Orthorhombic Gd3Fe3AlGa2 from first principles

This crystal was modelled from GdNiAl (P-62m) by replacing 66.7% of the Al by Ga in an ordered pattern, then replacing Ni by Fe.

Method
The geometry is from PBEsol (VASP, 500 eV cutoff) under symmetry constraints. Single-point runs followed with r2SCAN (VASP). Values from the machine-learned potential PET-OMat-S follow a separate relaxation.

Computing times, on virtual CPUs of a shared Intel Xeon server
Method | k-points | One run
PBEsol (VASP) | 5×5×8 | 12 min on 16 CPUs
r2SCAN (VASP) | 5×5×8 | 45 min on 16 CPUs
PET-OMat-S | n/a | under 1 s on 1 CPU
One run is the wall time to compute the 9-atom cell from scratch, at fixed geometry with those k-points, plus any analysis of its bands, orbitals and charges, which differs between methods.

PBEsol: Without U the 4f levels lie too near the Fermi level. r2SCAN: Without U the 4f levels lie too near the Fermi level. The density of states is a broadened average over interpolated bands, and can be 20% or more from the value at the Fermi level itself. The spins were started parallel, and another order may lie lower.

Properties
Property | Method and value
Formation energy (eV/atom) | PET-OMat-S gives −0.205
Spin moment per atom (μB) | r2SCAN gives 3.04
Volume per atom (Å³) | PET-OMat-S gives 19.05
Bulk modulus (GPa) | PET-OMat-S gives 75
Density of states at E_F (states/eV per atom) | r2SCAN gives 0.80

Stability
At 0 K, PET-OMat-S finds no imaginary vibration in a supercell of 18 atoms.

Structure
The crystal is orthorhombic (Amm2). Its primitive cell in POSCAR format:
Gd3Fe3AlGa2
1.0
6.8288 0 0
-3.4144 5.9508 0
0 0 3.8643
Al Ga Fe Gd
1 2 3 3
Direct
0.7592 0 0.5
0.2442 0.2481 0.5
0.9961 0.7519 0.5
0.0038 0 0
0.3351 0.6688 0.5
0.6664 0.3312 0.5
0.4137 0 0
0.5814 0.5812 0
0.0002 0.4188 0